Relaxed structures from a DFT study of ZnO (P63mc) with Mo on 6.25% of the Zn sites (2.6×10²¹ cm⁻³); periodic array of neutral dopants, at the undoped r2SCAN lattice

They can include metastable forms, forms that only their symmetry keeps from distorting, and reference structures, such as a clean host or a free molecule. Many lattices were held, and may come from another functional.

A doped cell (MoZn15O16, net moment 2.9 μB), relaxed in r2SCAN on the undoped crystal's lattice:
{"group": "P3m1", "cell": {"a": 6.471, "c": 10.423}, "sites": [["Mo", "1c", "2/3", "1/3", 0.976], ["O", "1b", "1/3", "2/3", 0.4385], ["O", "1b", "1/3", "2/3", 0.9375], ["O", "1c", "2/3", "1/3", 0.1722], ["O", "1c", "2/3", "1/3", 0.7092], ["O", "3d", 0.1661, 0.3322, 0.1919], ["O", "3d", 0.1682, 0.3365, 0.6852], ["O", "3d", 0.3131, 0.1566, 0.9366], ["O", "3d", 0.3398, 0.1699, 0.4403], ["Zn", "1b", "1/3", "2/3", 0.2509], ["Zn", "1b", "1/3", "2/3", 0.7472], ["Zn", "1c", "2/3", "1/3", 0.5097], ["Zn", "3d", 0.1671, 0.3341, 0.4948], ["Zn", "3d", 0.1698, 0.3397, 0.0051], ["Zn", "3d", 0.3199, 0.1599, 0.7421], ["Zn", "3d", 0.3359, 0.168, 0.2515]]}
